Relaxed structures: MgZnO2

A uniaxial stress strained MgZnO2 along [010]. Positive strain is tensile. The atoms and the rest of the lattice relaxed, so that the only stress is the imposed one.

MgZnO2 (C2), -0.75% uniaxial strain along [010], relaxed in PBEsol (VASP):
{"group": "C2", "cell": {"a": 4.588, "b": 13.502, "c": 4.589, "beta": 90.01}, "sites": [["Mg", "2a", 0, 0.3328, 0], ["Mg", "2b", 0, 0.5014, 0.5], ["Mg", "2b", 0, 0.8331, 0.5], ["O", "4c", 0.2471, 0.416, 0.7474], ["O", "4c", 0.2497, 0.7508, 0.7496], ["O", "4c", 0.2497, 0.0832, 0.7503], ["Zn", "2a", 0, 0.667, 0], ["Zn", "2a", 0, 0.9989, 0], ["Zn", "2b", 0, 0.1669, 0.5]]}

MgZnO2 (C2), +0.75% uniaxial strain along [010], relaxed in PBEsol (VASP):
{"group": "C2", "cell": {"a": 4.559, "b": 13.706, "c": 4.559, "beta": 90.01}, "sites": [["Mg", "2a", 0, 0.3328, 0], ["Mg", "2b", 0, 0.5013, 0.5], ["Mg", "2b", 0, 0.8331, 0.5], ["O", "4c", 0.2471, 0.416, 0.7474], ["O", "4c", 0.2497, 0.7508, 0.7496], ["O", "4c", 0.2498, 0.0832, 0.7502], ["Zn", "2a", 0, 0.6669, 0], ["Zn", "2a", 0, 0.9989, 0], ["Zn", "2b", 0, 0.1669, 0.5]]}

MgZnO2 (C2), +1.5% uniaxial strain along [010], relaxed in PBEsol (VASP):
{"group": "C2", "cell": {"a": 4.545, "b": 13.808, "c": 4.545, "beta": 90.01}, "sites": [["Mg", "2a", 0, 0.3328, 0], ["Mg", "2b", 0, 0.5012, 0.5], ["Mg", "2b", 0, 0.8331, 0.5], ["O", "4c", 0.2471, 0.416, 0.7474], ["O", "4c", 0.2497, 0.7508, 0.7496], ["O", "4c", 0.2498, 0.0832, 0.7502], ["Zn", "2a", 0, 0.6669, 0], ["Zn", "2a", 0, 0.9989, 0], ["Zn", "2b", 0, 0.1669, 0.5]]}

MgZnO2 (C2), +1.5% uniaxial strain along [010], other dimensions held, relaxed in PBEsol (VASP):
{"group": "C2", "cell": {"a": 4.574, "b": 13.808, "c": 4.574, "beta": 90.01}, "sites": [["Mg", "2a", 0, 0.3328, 0], ["Mg", "2b", 0, 0.5013, 0.5], ["Mg", "2b", 0, 0.8331, 0.5], ["O", "4c", 0.2473, 0.416, 0.7475], ["O", "4c", 0.2497, 0.7508, 0.7496], ["O", "4c", 0.2498, 0.0832, 0.7503], ["Zn", "2a", 0, 0.6669, 0], ["Zn", "2a", 0, 0.999, 0], ["Zn", "2b", 0, 0.1669, 0.5]]}
